RbNiSbO4 (R-3)

The starting structure is that of KNiAsO4 (R-3), with As replaced by Sb, and K replaced by Rb.

VASP relaxed the atoms and the lattice in PBE+U, with PBE PAW potentials (O, Ni_pv, Rb_sv, Sb), a 520 eV cutoff, Gaussian smearing of 0.05 eV, U = 6.2 eV on Ni d and 5×5×5 k-points along the computed cell's own vectors. r2SCAN was run once at that geometry, with no U, from the same starting spins. The spins are collinear and spin–orbit coupling is left out, so no moment has an orbital part. An atom's moment is the part within a sphere round it, so the atoms' moments needn't add up to the cell's. In a test, such moments on V to Ni lay typically 0.2 to 0.4 μB from measured ordered moments. In a test, a search of spin orders like the one below ended with antiparallel spins for three in four known antiferromagnets, and with parallel ones for seven in eight ferromagnets.

Computing times, on virtual CPUs of a shared server
Method | k-points | Work | Runs | Total CPU time
PBE+U (VASP) | 5×5×5 | 1 cell of 14 atoms, relaxed | 7 | 5.2 h
r2SCAN (VASP) | 5×5×5 | 1 cell of 14 atoms, fixed geometry | 1 | 36 min
A total includes any relaxation, mostly from another method's geometry, and further runs for band edges, spin states, other properties or references, whose cells and meshes can differ.

The PBE+U formation energy is against the pure elements, each relaxed by the same method but with no U on Ni. It includes the fitted corrections of Wang et al. (2021) that the Materials Project uses: −0.687 eV for each O and −2.541 eV for each Ni. In a test on known compounds, such values lay typically 0.05 eV per atom from measured enthalpies, and over 0.18 in one case of ten. It doesn't show whether the crystal is stable against other compounds.

Property | Method and value
Net spin moment of the 14-atom cell | PBE+U gives 0.00 μB, r2SCAN gives 0.00 μB
Formation energy | PBE+U gives −1.704 eV/atom
Volume | PBE+U gives 17.70 Å³ per atom

In PBE+U the state given has antiparallel spins that cancel, and a gap at the computed k-points. Its spins started with sizes of 3 μB on Ni. The crystal was first relaxed from a start with parallel spins, and two other patterns of signs were then tried at that geometry. The lower lay 2 meV per atom of Ni below the first state, so it was relaxed in its turn and is the one given. The first had parallel spins, with a net moment of 4.00 μB for this cell. So small a difference leaves the true order open. The relaxation kept the symmetry of the atoms and their starting spins. Any distortions of under 0.02 Å were then averaged out.

The crystal is trigonal (R-3). Its 14-atom cell in JSON:
{"lattice_angstrom": [[-5.2758, 0.0, 0.0], [2.6379, -4.569, 0.0], [2.6379, 1.523, 10.2803]], "species": ["O", "O", "O", "O", "O", "O", "O", "O", "Ni", "Ni", "Rb", "Rb", "Sb", "Sb"], "fractional": [[0.7621, 0.881, 0.6431], [0.2379, 0.119, 0.3569], [0.7267, 0.6927, 0.1155], [0.4228, 0.034, 0.1155], [0.9185, 0.6112, 0.8845], [0.2733, 0.3073, 0.8845], [0.0815, 0.3888, 0.1155], [0.5772, 0.966, 0.8845], [0.3313, 0.6656, 0.9969], [0.6687, 0.3344, 0.0031], [0.4203, 0.2102, 0.6305], [0.5797, 0.7898, 0.3695], [0.1152, 0.0576, 0.1729], [0.8848, 0.9424, 0.8271]]}

Spin moments in μB, in the same order of atoms:
PBE+U: 0.00 0.00 0.00 0.00 0.00 0.00 0.00 0.00 1.79 −1.79 0.00 0.00 0.00 0.00
r2SCAN: 0.00 0.00 0.00 0.00 0.00 0.00 0.00 0.00 1.68 −1.68 0.00 0.00 0.00 0.00